Relaxed structures: Ga3Al4P7

The amount of Sn in Ga3Al4P7 was varied, by putting it in place of one P atom (site 4 of 7) in cells of 56 and 14 atoms. In each cell the atoms and the lattice relaxed.

Ga3Al4P7 (R3m), relaxed in r2SCAN:
{"group": "R3m", "cell": {"a": 3.867, "c": 66.281}, "sites": [["Al", "3a", 0, 0, 0.1429], ["Al", "3a", 0, 0, 0.4285], ["Al", "3a", 0, 0, 0.5714], ["Al", "3a", 0, 0, 0.9999], ["Ga", "3a", 0, 0, 0.2857], ["Ga", "3a", 0, 0, 0.7143], ["Ga", "3a", 0, 0, 0.8572], ["P", "3a", 0, 0, 0.0357], ["P", "3a", 0, 0, 0.1786], ["P", "3a", 0, 0, 0.3214], ["P", "3a", 0, 0, 0.4643], ["P", "3a", 0, 0, 0.6071], ["P", "3a", 0, 0, 0.75], ["P", "3a", 0, 0, 0.8929]]}

Sn substituting for P (site 4 of 7) in Ga3Al4P7 (R3m), 3.57% Sn, spin-polarized, relaxed in r2SCAN:
{"group": "R3m", "cell": {"a": 7.755, "c": 66.804}, "sites": [["Al", "3a", 0, 0, 0.4265], ["Al", "3a", 0, 0, 0.5718], ["Al", "3a", 0, 0, 0.8612], ["Al", "3a", 0, 0, 0.9997], ["Al", "9b", 0.167, 0.3339, 0.1907], ["Al", "9b", 0.1672, 0.3345, 0.3335], ["Al", "9b", 0.1673, 0.3346, 0.7614], ["Al", "9b", 0.1689, 0.3377, 0.9059], ["Ga", "3a", 0, 0, 0.1424], ["Ga", "3a", 0, 0, 0.2868], ["Ga", "3a", 0, 0, 0.7142], ["Ga", "9b", 0.0007, 0.5003, 0.2859], ["Ga", "9b", 0.0016, 0.5008, 0.7136], ["Ga", "9b", 0.0174, 0.5087, 0.141], ["P", "3a", 0, 0, 0.1069], ["P", "3a", 0, 0, 0.2517], ["P", "3a", 0, 0, 0.3913], ["P", "3a", 0, 0, 0.5359], ["P", "3a", 0, 0, 0.6788], ["P", "3a", 0, 0, 0.9642], ["P", "9b", 0.0005, 0.5002, 0.2504], ["P", "9b", 0.0011, 0.5005, 0.6782], ["P", "9b", 0.0049, 0.5025, 0.1057], ["P", "9b", 0.1668, 0.3335, 0.1546], ["P", "9b", 0.1671, 0.3343, 0.7258], ["P", "9b", 0.1674, 0.3348, 0.298], ["P", "9b", 0.1702, 0.3403, 0.8704], ["Sn", "3a", 0, 0, 0.8228]]}

Sn substituting for P (site 4 of 7) in Ga3Al4P7 (R3m), 3.57% Sn, spin-polarized, relaxed in PBEsol:
{"group": "R3m", "cell": {"a": 7.739, "c": 66.677}, "sites": [["Al", "3a", 0, 0, 0.4264], ["Al", "3a", 0, 0, 0.5717], ["Al", "3a", 0, 0, 0.8615], ["Al", "3a", 0, 0, 0.9996], ["Al", "9b", 0.167, 0.3341, 0.1906], ["Al", "9b", 0.1673, 0.3347, 0.7614], ["Al", "9b", 0.1674, 0.3347, 0.3335], ["Al", "9b", 0.1691, 0.3383, 0.9059], ["Ga", "3a", 0, 0, 0.1425], ["Ga", "3a", 0, 0, 0.287], ["Ga", "3a", 0, 0, 0.7143], ["Ga", "9b", 0.0007, 0.5004, 0.2859], ["Ga", "9b", 0.0019, 0.5009, 0.7136], ["Ga", "9b", 0.0169, 0.5084, 0.141], ["P", "3a", 0, 0, 0.107], ["P", "3a", 0, 0, 0.2519], ["P", "3a", 0, 0, 0.3912], ["P", "3a", 0, 0, 0.5359], ["P", "3a", 0, 0, 0.6789], ["P", "3a", 0, 0, 0.9641], ["P", "9b", 0.0005, 0.5002, 0.2504], ["P", "9b", 0.0012, 0.5006, 0.6782], ["P", "9b", 0.005, 0.5025, 0.1057], ["P", "9b", 0.1668, 0.3336, 0.1546], ["P", "9b", 0.1672, 0.3344, 0.7258], ["P", "9b", 0.1676, 0.3352, 0.298], ["P", "9b", 0.1706, 0.3412, 0.8704], ["Sn", "3a", 0, 0, 0.823]]}

Sn substituting for P (site 4 of 7) in Ga3Al4P7 (R3m), 14.3% Sn, spin-polarized, relaxed in r2SCAN:
14
Lattice="1.944 3.3671 0 -1.944 3.3671 0 0 -2.2447 22.9361" pbc="T T T"
Al 0 0 0.014
P 0 0 2.381
Ga 0 4.489 3.166
P 0 4.489 5.531
Al 0 2.245 6.309
P 0 2.245 8.684
Al 0 0 9.476
Sn 0 0 12.175
Ga 0 4.489 13.544
P 0 4.489 15.878
Al 0 2.245 16.654
P 0 2.245 19.023
Ga 0 0 19.809
P 0 0 22.174

Sn substituting for P (site 4 of 7) in Ga3Al4P7 (R3m), 14.3% Sn, spin-polarized, relaxed in PBEsol:
14
Lattice="1.9384 3.3574 0 -1.9384 3.3574 0 0 -2.2382 22.914" pbc="T T T"
Al 0 0 0.016
P 0 0 2.38
Ga 0 4.477 3.161
P 0 4.477 5.521
Al 0 2.238 6.3
P 0 2.238 8.672
Al 0 0 9.466
Sn 0 0 12.157
Ga 0 4.477 13.534
P 0 4.476 15.865
Al 0 2.238 16.644
P 0 2.238 19.01
Ga 0 0 19.792
P 0 0 22.152
